Relaxed structures: RbTlI2

Films of RbTlI2 with (10-10) faces were cut to different thicknesses. Each has the bulk's composition, and bare surfaces. Indices refer to the conventional cell of the ordered crystal (R-3m). On the cubic axes of the simpler crystal in which Rb and Tl aren't told apart, (10-10) is of the type {211}. The in-plane lattice was held at the bulk's, and all atoms relaxed.

The (10-10) surface of RbTlI2 (R-3m), 4.3 Å film, relaxed in r2SCAN:
12
Lattice="5.1108 0 0 0 25.0651 0 0 0 15.8939" pbc="T T F"
I 2.555 20.777 5.747
Tl 2.555 3.165 5.936
I 0 1.312 7.271
I 2.555 5.838 7.526
Rb 2.555 23.931 7.821
Rb 0 8.355 7.947
Tl 0 20.888 7.947
Rb 2.555 17.844 8.073
I 2.555 10.872 8.367
I 0 15.399 8.623
Tl 2.555 13.546 9.958
I 2.555 20.998 10.146

The (10-10) surface of RbTlI2 (R-3m), 4.3 Å film, relaxed in PBEsol:
12
Lattice="5.0118 0 0 0 24.6238 0 0 0 15.8939" pbc="T T F"
I 2.506 20.249 5.792
Tl 2.506 3.177 5.905
I 0 1.297 7.079
I 2.506 5.715 7.635
Rb 2.506 23.494 7.597
Rb 0 8.208 7.947
Tl 0 20.52 7.947
I 2.506 10.701 8.259
Rb 2.506 17.546 8.297
I 0 15.119 8.815
Tl 2.506 13.239 9.989
I 2.506 20.791 10.102

The (10-10) surface of RbTlI2 (R-3m), 4.3 Å film, relaxed in HSE06:
12
Lattice="5.1488 0 0 0 25.2318 0 0 0 15.8939" pbc="T T F"
I 2.574 20.899 5.766
Tl 2.574 3.197 6.03
I 0 1.262 7.259
I 2.574 5.923 7.543
Rb 2.574 24.083 7.81
Rb 0 8.411 7.947
Tl 0 21.026 7.947
Rb 2.574 17.97 8.084
I 2.574 10.898 8.351
I 0 15.56 8.635
Tl 2.574 13.624 9.864
I 2.574 21.154 10.128

The (10-10) surface of RbTlI2 (R-3m), 7.2 Å film, relaxed in r2SCAN:
20
Lattice="5.1108 0 0 0 25.0651 0 0 0 18.7878" pbc="T T F"
Tl 2.555 3.391 5.849
Rb 2.555 14.562 5.94
I 2.555 11.119 6.168
Rb 0 8.724 7.128
I 2.555 6.125 7.446
I 0 2.089 7.527
I 2.555 22.019 7.456
I 0 14.864 8.304
Tl 0 20.509 8.896
Rb 2.555 0 9.394
Tl 2.555 12.533 9.394
Tl 0 4.556 9.892
I 0 10.201 10.483
I 2.555 3.046 11.332
I 2.555 18.94 11.342
I 0 22.976 11.261
Rb 0 16.341 11.66
I 2.555 13.946 12.62
Rb 2.555 10.503 12.848
Tl 2.555 21.674 12.939

The (10-10) surface of RbTlI2 (R-3m), 7.2 Å film, relaxed in PBEsol:
20
Lattice="5.0118 0 0 0 24.6238 0 0 0 18.7878" pbc="T T F"
Tl 2.506 3.335 5.899
Rb 2.506 14.295 6.001
I 2.506 10.915 6.225
Rb 0 8.564 7.175
I 0 2.056 7.544
I 2.506 6.008 7.51
I 2.506 21.617 7.518
I 0 14.569 8.334
Tl 0 20.134 8.946
Rb 2.506 0 9.394
Tl 2.506 12.312 9.394
Tl 0 4.49 9.842
I 0 10.055 10.454
I 0 22.568 11.244
I 2.506 3.007 11.269
I 2.506 18.616 11.278
Rb 0 16.059 11.613
I 2.506 13.709 12.563
Rb 2.506 10.329 12.787
Tl 2.506 21.289 12.889

The (10-10) surface of RbTlI2 (R-3m), 7.2 Å film, relaxed in HSE06:
20
Lattice="5.1488 0 0 0 25.2318 0 0 0 18.7878" pbc="T T F"
Tl 2.574 3.448 5.834
Rb 2.574 14.634 5.912
I 2.574 11.198 6.155
Rb 0 8.811 7.133
I 2.574 6.214 7.395
I 0 2.09 7.465
I 2.574 22.175 7.454
I 0 14.961 8.247
Tl 0 20.703 8.903
Rb 2.574 0 9.394
Tl 2.574 12.616 9.394
Tl 0 4.528 9.885
I 0 10.271 10.541
I 2.574 3.057 11.334
I 0 23.142 11.323
I 2.574 19.018 11.393
Rb 0 16.421 11.655
I 2.574 14.034 12.633
Rb 2.574 10.598 12.876
Tl 2.574 21.783 12.954

The (10-10) surface of RbTlI2 (R-3m), 8.7 Å film, relaxed in r2SCAN:
24
Lattice="5.1108 0 0 0 25.0651 0 0 0 20.2348" pbc="T T F"
Tl 2.555 4.14 6.144
I 2.555 20.675 6.275
I 0 2.115 6.749
I 2.555 11.282 7.229
Rb 2.555 17.043 7.58
Rb 2.555 24.479 7.63
Rb 0 9.003 8.076
Tl 0 19.952 8.263
I 2.555 6.212 8.691
I 0 15.241 9.327
I 0 22.856 9.541
Tl 2.555 12.883 10.019
Tl 0 3.827 10.216
I 2.555 18.919 10.694
I 2.555 1.47 10.908
I 0 10.498 11.543
Tl 2.555 21.823 11.972
Rb 2.555 7.707 12.159
Rb 0 17.296 12.605
Rb 0 24.733 12.655
I 0 5.428 13.005
I 2.555 14.595 13.486
I 0 21.1 13.959
Tl 0 12.57 14.091

The (10-10) surface of RbTlI2 (R-3m), 8.7 Å film, relaxed in PBEsol:
24
Lattice="5.0118 0 0 0 24.6238 0 0 0 20.2348" pbc="T T F"
Tl 2.506 4.072 6.207
I 2.506 20.302 6.352
I 0 2.093 6.818
I 2.506 11.076 7.274
Rb 2.506 16.722 7.638
Rb 2.506 24.038 7.658
Rb 0 8.825 8.102
Tl 0 19.576 8.309
I 2.506 6.062 8.741
I 0 14.964 9.39
I 0 22.444 9.554
Tl 2.506 12.649 10.038
Tl 0 3.767 10.197
I 2.506 18.595 10.681
I 2.506 1.452 10.845
I 0 10.354 11.494
Tl 2.506 21.464 11.925
Rb 2.506 7.59 12.133
Rb 0 17.001 12.577
Rb 0 24.317 12.597
I 0 5.339 12.961
I 2.506 14.323 13.416
I 0 20.738 13.883
Tl 0 12.344 14.027

The (10-10) surface of RbTlI2 (R-3m), 8.7 Å film, relaxed in HSE06:
24
Lattice="5.1488 0 0 0 25.2318 0 0 0 20.2348" pbc="T T F"
Tl 2.574 4.168 6.116
I 2.574 20.731 6.243
I 0 2.134 6.672
I 2.574 11.332 7.2
Rb 2.574 17.128 7.551
Rb 2.574 24.689 7.662
Rb 0 9.084 8.066
Tl 0 20.166 8.258
I 2.574 6.279 8.645
I 0 15.317 9.245
I 0 23.086 9.555
Tl 2.574 12.965 9.969
Tl 0 3.856 10.266
I 2.574 18.967 10.68
I 2.574 1.504 10.99
I 0 10.542 11.589
Tl 2.574 21.887 11.977
Rb 2.574 7.738 12.169
Rb 0 17.364 12.573
Rb 0 24.925 12.684
I 0 5.489 13.035
I 2.574 14.687 13.562
I 0 21.322 13.992
Tl 0 12.653 14.118
